Relaxed structures: Co4HfZrSi4

In Co4HfZrSi4, every Zr atom was replaced by Ti, V, Nb or Ta. Each began in the structure of Co4HfZrSi4, and the atoms and the lattice relaxed within its symmetry.

Co4HfZrSi4 (Cmmm), relaxed in PBE (VASP):
{"group": "Cmmm", "cell": {"a": 5.283, "b": 9.637, "c": 5.282}, "sites": [["Co", "8m", 0.25, 0.25, 0.2495], ["Hf", "2a", 0, 0, 0], ["Si", "4i", 0, 0.3786, 0], ["Si", "4j", 0, 0.1217, 0.5], ["Zr", "2c", 0, 0.5, 0.5]]}

Co4HfZrSi4 (Cmmm), relaxed in RPBE (SIESTA):
{"group": "Cmmm", "cell": {"a": 5.327, "b": 9.683, "c": 5.325}, "sites": [["Co", "8m", 0.25, 0.25, 0.2495], ["Hf", "2a", 0, 0, 0], ["Si", "4i", 0, 0.3791, 0], ["Si", "4j", 0, 0.1212, 0.5], ["Zr", "2c", 0, 0.5, 0.5]]}

Co4HfTiSi4 (Cmmm), relaxed in RPBE (SIESTA):
{"group": "Cmmm", "cell": {"a": 5.263, "b": 9.679, "c": 5.266}, "sites": [["Co", "8m", 0.25, 0.25, 0.2509], ["Hf", "2a", 0, 0, 0], ["Si", "4i", 0, 0.3802, 0], ["Si", "4j", 0, 0.1194, 0.5], ["Ti", "2c", 0, 0.5, 0.5]]}

Co4HfVSi4 (Cmmm), spin-polarized, relaxed in RPBE (SIESTA) (doubtful):
{"group": "Cmmm", "cell": {"a": 5.249, "b": 9.678, "c": 5.257}, "sites": [["Co", "8m", 0.25, 0.25, 0.2508], ["Hf", "2a", 0, 0, 0], ["Si", "4i", 0, 0.38, 0], ["Si", "4j", 0, 0.1194, 0.5], ["V", "2c", 0, 0.5, 0.5]]}

Co4HfNbSi4 (Cmmm), relaxed in RPBE (SIESTA):
{"group": "Cmmm", "cell": {"a": 5.242, "b": 9.733, "c": 5.246}, "sites": [["Co", "8m", 0.25, 0.25, 0.2515], ["Hf", "2a", 0, 0, 0], ["Nb", "2c", 0, 0.5, 0.5], ["Si", "4i", 0, 0.3802, 0], ["Si", "4j", 0, 0.119, 0.5]]}

Co4HfTaSi4 (Cmmm), relaxed in RPBE (SIESTA):
{"group": "Cmmm", "cell": {"a": 5.237, "b": 9.705, "c": 5.24}, "sites": [["Co", "8m", 0.25, 0.25, 0.2519], ["Hf", "2a", 0, 0, 0], ["Si", "4i", 0, 0.3804, 0], ["Si", "4j", 0, 0.1186, 0.5], ["Ta", "2c", 0, 0.5, 0.5]]}

Co4HfTaSi4 (Cmmm), held on the lattice of Co4HfZrSi4, relaxed in PBE (VASP):
{"group": "Cmmm", "cell": {"a": 5.283, "b": 9.637, "c": 5.282}, "sites": [["Co", "8m", 0.25, 0.25, 0.252], ["Hf", "2a", 0, 0, 0], ["Si", "4i", 0, 0.3788, 0], ["Si", "4j", 0, 0.1201, 0.5], ["Ta", "2c", 0, 0.5, 0.5]]}

Co4HfTaSi4 (Cmmm), held on the lattice of Co4HfZrSi4, relaxed in RPBE (SIESTA):
{"group": "Cmmm", "cell": {"a": 5.327, "b": 9.683, "c": 5.325}, "sites": [["Co", "8m", 0.25, 0.25, 0.2522], ["Hf", "2a", 0, 0, 0], ["Si", "4i", 0, 0.3793, 0], ["Si", "4j", 0, 0.1197, 0.5], ["Ta", "2c", 0, 0.5, 0.5]]}
